Hexagonal Ti4C3Ge from first principles

The starting structure is a calculated one from the Materials Cloud three-dimensional crystals database, as copied in the data set Massive Atomic Diversity.

How was it computed?
We optimised the atoms and lattice with plane-wave r2SCAN in our DFT code, keeping the symmetry. For comparison we relaxed it with PBEsol (our DFT code), the machine-learned potential SevenNet-0 and the hybrid HSE06 (our DFT code).

Computing times, on virtual CPUs of a shared AMD EPYC server
Method | k-points | One run
r2SCAN (our DFT code) | 13×13×2 | 74 s on 1 CPU
r2SCAN (VASP) | 13×13×2 | not given
PBEsol (our DFT code) | 13×13×2 | 49 s on 1 CPU
MS1 (VASP) | 13×13×2 | not given
r2SCAN+SOC (our DFT code) | 13×13×2 | 1.7 min on 2 CPUs
HSE06 (our DFT code) | 12×12×2 | 53 s on 8 CPUs
SevenNet-0 | n/a | under 1 s on 1 CPU
One run is the wall time to compute the 16-atom cell from scratch, at fixed geometry with those k-points, plus any analysis of its bands, orbitals and charges, which differs between methods.

The formation energy's elemental references include diamond-cubic C. HSE06 tends to make a metal's bands too wide and its moments too large, so a GGA is often nearer to measurement. The density of states is a broadened average over interpolated bands, and can be 20% or more from the value at the Fermi level itself. The k-mesh alone can make changes of about 3% in the density of states, so its trend here is hardly resolved.

What does the calculation predict?
Property | Method and value
Formation energy (eV/atom) | r2SCAN gives −1.012, PBEsol gives −0.943, SevenNet-0 gives −0.923, HSE06 gives −1.010
Bulk modulus (GPa) | PBEsol gives 203, SevenNet-0 gives 185, HSE06 gives 211
Density of states within 0.4 eV of E_F (states/eV per atom) | r2SCAN gives 0.27, PBEsol gives 0.28, HSE06 gives 0.23
Shear modulus (GPa) | PBEsol gives 153, SevenNet-0 gives 95, HSE06 gives 162

What is known of its stability?
At 0 K, PBEsol finds no imaginary vibration at the zone centre.

Where are the atoms?
The crystal is hexagonal (P63/mmc). Its primitive cell in extended XYZ format, in Å:
16
Lattice="3.0883 0 0 -1.5441 2.6745 0 0 0 22.7427" pbc="T T T"
C 0 0 0
C 0 0 11.371
C 0 1.783 13.904
C 1.544 0.892 8.838
C 1.544 0.892 2.533
C 0 1.783 20.21
Ti 0 0 3.602
Ti 0 0 19.141
Ti 0 0 14.973
Ti 0 0 7.77
Ti 0 1.783 1.2
Ti 1.544 0.892 21.543
Ti 1.544 0.892 12.571
Ti 0 1.783 10.172
Ge 0 1.783 5.686
Ge 1.544 0.892 17.057